Relaxed structures: Ca2Zn3

Films of Ca2Zn3 with (100) faces were cut to different thicknesses. Each has the bulk's composition, and bare surfaces. The in-plane lattice was held at the bulk's, and all atoms relaxed.

Ca2Zn3 (Immm), relaxed in BLYP (SIESTA):
{"group": "Immm", "cell": {"a": 4.469, "b": 5.572, "c": 9.413}, "sites": [["Ca", "4i", 0, 0, 0.3057], ["Zn", "2b", 0, 0.5, 0.5], ["Zn", "4g", 0, 0.2543, 0]]}

The (100) surface of Ca2Zn3 (Immm), 4.4 Å film, relaxed in r2SCAN (our DFT code):
10
Lattice="5.3317 0 0 0 9.4705 0 0 0 15.1979" pbc="T T F"
Ca 2.666 1.922 6.399
Ca 2.666 7.549 6.399
Zn 0 0 6.632
Zn 1.223 4.735 6.59
Zn 4.109 4.735 6.59
Zn 1.443 0 8.608
Zn 3.889 0 8.608
Zn 2.666 4.735 8.566
Ca 0 2.814 8.799
Ca 0 6.657 8.799

The (100) surface of Ca2Zn3 (Immm), 4.4 Å film, relaxed in PBEsol (our DFT code):
10
Lattice="5.3139 0 0 0 9.3394 0 0 0 15.1979" pbc="T T F"
Ca 2.657 1.889 6.426
Ca 2.657 7.45 6.426
Zn 0 0 6.627
Zn 1.222 4.67 6.575
Zn 4.092 4.67 6.575
Zn 1.435 0 8.623
Zn 3.879 0 8.623
Zn 2.657 4.67 8.571
Ca 0 2.781 8.772
Ca 0 6.559 8.772

The (100) surface of Ca2Zn3 (Immm), 4.4 Å film, relaxed in BLYP (SIESTA):
10
Lattice="5.5702 0 0 0 9.4124 0 0 0 15.1979" pbc="T T F"
Ca 2.785 1.871 6.476
Zn 1.291 4.706 6.505
Zn 4.279 4.706 6.505
Ca 2.785 7.542 6.476
Zn 0 0 6.609
Zn 2.785 4.706 8.589
Zn 1.494 0 8.693
Zn 4.076 0 8.693
Ca 0 2.835 8.722
Ca 0 6.577 8.722

The (100) surface of Ca2Zn3 (Immm), 6.6 Å film, relaxed in r2SCAN (our DFT code):
15
Lattice="5.3317 0 0 0 9.4705 0 0 0 17.3959" pbc="T T F"
Ca 2.666 1.869 6.385
Ca 2.666 7.602 6.385
Zn 1.278 4.735 6.567
Zn 4.054 4.735 6.567
Zn 0 0 6.722
Zn 1.465 0 8.698
Zn 3.867 0 8.698
Ca 0 2.825 8.698
Zn 2.666 4.735 8.698
Ca 0 6.645 8.698
Zn 0 0 10.674
Zn 1.278 4.735 10.829
Zn 4.054 4.735 10.829
Ca 2.666 1.869 11.011
Ca 2.666 7.602 11.011

The (100) surface of Ca2Zn3 (Immm), 6.6 Å film, relaxed in PBEsol (our DFT code):
15
Lattice="5.3139 0 0 0 9.3394 0 0 0 17.3959" pbc="T T F"
Ca 2.657 1.844 6.423
Ca 2.657 7.496 6.423
Zn 1.273 4.67 6.573
Zn 4.041 4.67 6.573
Zn 0 0 6.711
Zn 1.454 0 8.698
Zn 3.86 0 8.698
Ca 0 2.793 8.698
Zn 2.657 4.67 8.698
Ca 0 6.546 8.698
Zn 0 0 10.685
Zn 1.273 4.67 10.823
Zn 4.041 4.67 10.823
Ca 2.657 1.844 10.973
Ca 2.657 7.496 10.973

The (100) surface of Ca2Zn3 (Immm), 6.6 Å film, relaxed in BLYP (SIESTA):
15
Lattice="5.5702 0 0 0 9.4124 0 0 0 17.3959" pbc="T T F"
Ca 2.785 1.85 6.468
Zn 1.346 4.706 6.493
Zn 4.224 4.706 6.493
Ca 2.785 7.562 6.468
Zn 0 0 6.613
Zn 1.502 0 8.698
Zn 4.069 0 8.698
Ca 0 2.832 8.698
Zn 2.785 4.706 8.698
Ca 0 6.581 8.698
Zn 0 0 10.783
Ca 2.785 1.85 10.927
Zn 1.346 4.706 10.903
Zn 4.224 4.706 10.903
Ca 2.785 7.562 10.927

The (100) surface of Ca2Zn3 (Immm), 8.8 Å film, relaxed in r2SCAN (our DFT code):
20
Lattice="5.3317 0 0 0 9.4705 0 0 0 19.5938" pbc="T T F"
Ca 2.666 1.85 6.318
Ca 2.666 7.621 6.318
Zn 0 0 6.634
Zn 1.349 4.735 6.612
Zn 3.983 4.735 6.612
Zn 1.434 0 8.645
Zn 3.897 0 8.645
Ca 0 2.852 8.701
Ca 0 6.618 8.701
Zn 2.666 4.735 8.845
Zn 0 0 10.749
Ca 2.666 1.883 10.893
Zn 1.231 4.735 10.949
Zn 4.1 4.735 10.949
Ca 2.666 7.588 10.893
Zn 1.317 0 12.982
Zn 4.015 0 12.982
Zn 2.666 4.735 12.959
Ca 0 2.885 13.276
Ca 0 6.585 13.276

The (100) surface of Ca2Zn3 (Immm), 8.8 Å film, relaxed in PBEsol (our DFT code):
20
Lattice="5.3139 0 0 0 9.3394 0 0 0 19.5938" pbc="T T F"
Ca 2.657 1.83 6.375
Ca 2.657 7.509 6.375
Zn 0 0 6.646
Zn 1.328 4.67 6.615
Zn 3.986 4.67 6.615
Zn 1.425 0 8.666
Zn 3.889 0 8.666
Ca 0 2.81 8.717
Ca 0 6.529 8.717
Zn 2.657 4.67 8.833
Zn 0 0 10.761
Ca 2.657 1.859 10.877
Zn 1.232 4.67 10.928
Zn 4.082 4.67 10.928
Ca 2.657 7.48 10.877
Zn 2.657 4.67 12.948
Zn 1.329 0 12.979
Zn 3.985 0 12.979
Ca 0 2.84 13.219
Ca 0 6.5 13.219

The (100) surface of Ca2Zn3 (Immm), 8.8 Å film, relaxed in BLYP (SIESTA):
20
Lattice="5.5702 0 0 0 9.4124 0 0 0 19.5938" pbc="T T F"
Ca 2.785 1.844 6.407
Ca 2.785 7.569 6.407
Zn 1.419 4.706 6.481
Zn 4.151 4.706 6.481
Zn 0 0 6.564
Zn 1.494 0 8.66
Zn 4.076 0 8.66
Ca 0 2.833 8.691
Ca 0 6.579 8.691
Zn 2.785 4.706 8.819
Zn 0 0 10.775
Ca 2.785 1.873 10.903
Zn 1.291 4.706 10.934
Zn 4.279 4.706 10.934
Ca 2.785 7.54 10.903
Zn 2.785 4.706 13.03
Zn 1.366 0 13.113
Zn 4.204 0 13.113
Ca 0 2.862 13.186
Ca 0 6.55 13.186
